Crystal record: PbSi7C4Ge4 (P3m1)

PbSi7C4Ge4 was derived from SnSi7C4Ge4 (P3m1; itself made from SiC by substitution) by replacing Sn by Pb.

PBEsol: plane-wave DFT (VASP), gave the structure
SevenNet-l3i5: machine-learned potential, relaxed for itself

Computing times, on virtual CPUs of a shared server
Method | k-points | One run
PBEsol (VASP) | 11×11×2 | 4.3 min on 4 CPUs
revTPSS (VASP) | 11×11×2 | 12 min on 4 CPUs
SevenNet-l3i5 | n/a | under 1 s on 1 CPU
One run is the wall time to compute the 16-atom cell from scratch, at fixed geometry with those k-points, plus any analysis of its bands, orbitals and charges, which differs between methods.

The density of states is a broadened average over interpolated bands, and can be 20% or more from the value at the Fermi level itself. The formation energy's elemental references include diamond-cubic C.

The crystal is trigonal (P3m1). Its primitive cell in POSCAR format:
PbSi7C4Ge4
1.0
-1.7752 -3.0747 0
3.5504 0 0
0 0 23.8642
C Si Ge Pb
4 7 4 1
Direct
0.3333 0.6667 0.32
0.6667 0.3333 0.218
0.6667 0.3333 0.8441
0 0 0.1161
0.3333 0.6667 0.6243
0 0 0.0369
0.6667 0.3333 0.7663
0.6667 0.3333 0.341
0.3333 0.6667 0.2403
0 0 0.4833
0.6667 0.3333 0.1392
0 0 0.5822
0.3333 0.6667 0.9945
0.3333 0.6667 0.7227
0.6667 0.3333 0.441
0.3333 0.6667 0.8821

Formation energy (eV/atom): PBEsol gives 0.425, SevenNet-l3i5 gives 0.387
Volume per atom (Å³): PBEsol gives 16.28, SevenNet-l3i5 gives 16.70
Bulk modulus (GPa): SevenNet-l3i5 gives 79
Density of states within 0.4 eV of E_F (states/eV per atom): PBEsol gives 0.16

It has no band gap in PBEsol. The tight-binding model GFN1-xTB has no result, as it failed a test of convergence.

At 0 K, SevenNet-l3i5 finds a vibration that is very soft or unstable. In PBEsol it is unstable against its elements.